Relaxed structures: ZrHfO4

Biaxial strain was applied to ZrHfO4 in the (001) plane. Positive strain is tensile. The atoms and the rest of the lattice relaxed, so that the only stress is the imposed one.

ZrHfO4 (P-4m2), -1% biaxial strain in the (001) plane, relaxed in PBE (Quantum ESPRESSO):
{"group": "P-4m2", "cell": {"a": 3.576, "c": 5.285}, "sites": [["Hf", "1a", 0, 0, 0], ["O", "2g", 0, 0.5, 0.1947], ["O", "2g", 0, 0.5, 0.697], ["Zr", "1c", 0.5, 0.5, 0.5]]}

ZrHfO4 (P-4m2), +1% biaxial strain in the (001) plane, relaxed in PBE (Quantum ESPRESSO):
{"group": "P-4m2", "cell": {"a": 3.648, "c": 5.241}, "sites": [["Hf", "1a", 0, 0, 0], ["O", "2g", 0, 0.5, 0.1919], ["O", "2g", 0, 0.5, 0.6941], ["Zr", "1c", 0.5, 0.5, 0.5]]}

ZrHfO4 (P-4m2), +2% biaxial strain in the (001) plane, relaxed in PBE (Quantum ESPRESSO):
{"group": "P-4m2", "cell": {"a": 3.684, "c": 5.223}, "sites": [["Hf", "1a", 0, 0, 0], ["O", "2g", 0, 0.5, 0.1901], ["O", "2g", 0, 0.5, 0.6923], ["Zr", "1c", 0.5, 0.5, 0.5]]}

ZrHfO4 (P-4m2), +2% biaxial strain in the (001) plane, other dimensions held, relaxed in PBE (Quantum ESPRESSO):
{"group": "P-4m2", "cell": {"a": 3.684, "c": 5.262}, "sites": [["Hf", "1a", 0, 0, 0], ["O", "2g", 0, 0.5, 0.1878], ["O", "2g", 0, 0.5, 0.69], ["Zr", "1c", 0.5, 0.5, 0.5]]}
